K4LiCuAsBi (Cm)

K4LiCuAsBi was modelled from K4Cu2AsSb (Amm2) by replacing 50% of the Cu by Li in an ordered pattern, then replacing Sb by Bi.

How was it computed?
VASP relaxed the cell in HSE06, with PBE PAW potentials (Li_sv, K_sv, Cu, As, Bi_d), a 520 eV cutoff, Gaussian smearing of 0.02 eV, 25% exact exchange screened at 0.2 1/Å, and energies, forces and stresses corrected to twice the k-points along each axis by r2SCAN's change. A copy was also relaxed with r2SCAN (VASP).

Computing times, on virtual CPUs of a shared AMD EPYC server
Method | k-points | One run
HSE06 (VASP) | 3×3×3 | 5.7 min on 16 CPUs
r2SCAN (VASP) | 4×4×4 | 3.3 min on 8 CPUs
r2SCAN+rVV10 (VASP) | 4×4×4 | 7.5 min on 2 CPUs
LC-ωPBE (VASP) | 2×2×2 | 2.6 min on 4 CPUs
One run is the wall time to compute the 8-atom cell from scratch, at fixed geometry with those k-points, plus any analysis of its bands, orbitals and charges, which differs between methods. Semilocal runs correct the energies, forces and stresses of HSE06 (VASP) for a coarse k-mesh, and a single run's time leaves them out.

Spin-orbit coupling is left out of the properties listed below, though the crystal holds Bi. The HSE06 k-mesh is coarse, which can put its gap about 0.05 eV off.

Where are the atoms?
The crystal is monoclinic (Cm). Its primitive cell in POSCAR format:
K4LiCuAsBi
1.0
6.1408 0 0.1083
0.0679 5.2072 4.0764
0.0679 -5.2072 4.0764
K Li Cu As Bi
4 1 1 1 1
Direct
0.9933 0.1675 0.8429
0.9933 0.8429 0.1675
0.503 0.4625 0.11
0.503 0.11 0.4625
0.2814 0.6672 0.6672
0.7325 0.6811 0.6811
0.5028 0.9148 0.9148
0.9908 0.4199 0.4199

What does the calculation predict?
Band gap (eV): HSE06 gives 1.27, r2SCAN gives 1.12
Formation energy (eV/atom): HSE06 gives −0.449, r2SCAN gives −0.487
Volume per atom (Å³): HSE06 gives 32.58, r2SCAN gives 32.16

In HSE06 the gap is indirect. LC-ωPBE typically makes a semiconductor's gap 4.5 eV too wide. The hybrid LC-ωPBE in the program VASP disagrees on the band gap, giving 5.26 eV. AK13 in the program VASP disagrees on the band gap, giving 2.33 eV.

What is known of its stability?
At 0 K, the machine-learned potential PET-OMAD-S finds no imaginary vibration in a supercell of 64 atoms.